Relaxed structures: UGeO4

Films of UGeO4 with (001) faces were cut to different thicknesses. Each has the bulk's composition, and bare surfaces. The in-plane lattice was held at the bulk's, and all atoms relaxed.

UGeO4 (I41/a), spin-polarized, relaxed in PBEsol (VASP):
{"group": "I4_1/a", "origin": 2, "cell": {"a": 5.088, "c": 10.981}, "sites": [["Ge", "4b", 0, 0.25, 0.625], ["O", "16f", 0.1608, 0.4939, 0.2925], ["U", "4a", 0, 0.25, 0.125]]}

UGeO4 (I41/a), spin-polarized, relaxed in r2SCAN (VASP):
{"group": "I4_1/a", "origin": 2, "cell": {"a": 5.105, "c": 11.146}, "sites": [["Ge", "4b", 0, 0.25, 0.625], ["O", "16f", 0.155, 0.4938, 0.294], ["U", "4a", 0, 0.25, 0.125]]}

The (001) surface of UGeO4 (I41/a), 5.5 Å film, spin-polarized, relaxed in PBEsol (VASP):
12
Lattice="5.0879 0 0 0 5.0879 0 0 0 17.5568" pbc="T T F"
O 4.102 1.282 6.56
O 0.986 3.806 6.56
Ge 0 0 7.272
U 2.544 2.544 7.521
O 1.308 0.844 8.212
O 3.78 4.244 8.212
O 3.78 1.7 9.345
O 1.308 3.388 9.345
U 2.544 0 10.036
Ge 0 2.544 10.285
O 0.986 1.262 10.996
O 4.102 3.826 10.996

The (001) surface of UGeO4 (I41/a), 8.2 Å film, spin-polarized, relaxed in PBEsol (VASP):
18
Lattice="5.0879 0 0 0 5.0879 0 0 0 20.3021" pbc="T T F"
O 4.076 1.249 6.553
O 1.012 3.839 6.553
Ge 0 0 7.294
U 2.544 2.544 7.496
O 1.268 0.878 8.247
O 3.82 4.209 8.247
O 3.74 1.742 9.296
O 1.348 3.346 9.296
U 2.544 0 10.151
Ge 0 2.544 10.151
O 0.802 1.196 11.006
O 4.286 3.892 11.006
O 3.422 1.276 12.056
O 1.665 3.812 12.056
U 0 0 12.806
Ge 2.544 2.544 13.008
O 1.295 1.532 13.749
O 3.793 3.556 13.749

The (001) surface of UGeO4 (I41/a), 11.0 Å film, spin-polarized, relaxed in PBEsol (VASP):
24
Lattice="5.0879 0 0 0 5.0879 0 0 0 23.0475" pbc="T T F"
O 4.074 1.25 6.546
O 1.014 3.838 6.546
Ge 0 0 7.284
U 2.544 2.544 7.498
O 1.27 0.874 8.239
O 3.818 4.214 8.239
O 3.751 1.743 9.284
O 1.337 3.345 9.284
U 2.544 0 10.134
Ge 0 2.544 10.162
O 0.817 1.227 11.04
O 4.271 3.861 11.04
O 3.361 1.227 12.007
O 1.727 3.861 12.007
U 0 0 12.914
Ge 2.544 2.544 12.885
O 1.207 1.743 13.763
O 3.881 3.345 13.763
O 3.814 0.874 14.808
O 1.274 4.214 14.808
U 0 2.544 15.55
Ge 2.544 0 15.764
O 1.53 1.25 16.502
O 3.558 3.838 16.502

The (001) surface of UGeO4 (I41/a), 11.0 Å film, spin-polarized, relaxed in r2SCAN (VASP):
24
Lattice="5.1051 0 0 0 5.1051 0 0 0 23.0475" pbc="T T F"
O 4.129 1.241 6.475
O 0.976 3.864 6.475
Ge 0 0 7.255
U 2.553 2.553 7.357
O 1.29 0.857 8.18
O 3.815 4.249 8.18
O 3.774 1.763 9.253
O 1.331 3.342 9.253
U 2.553 0 10.111
Ge 0 2.553 10.135
O 0.803 1.244 11.03
O 4.303 3.861 11.03
O 3.355 1.244 12.017
O 1.75 3.861 12.017
U 0 0 12.937
Ge 2.553 2.553 12.913
O 1.222 1.763 13.794
O 3.883 3.342 13.794
O 3.843 0.857 14.867
O 1.262 4.249 14.867
U 0 2.553 15.69
Ge 2.553 0 15.793
O 1.577 1.241 16.572
O 3.529 3.864 16.572
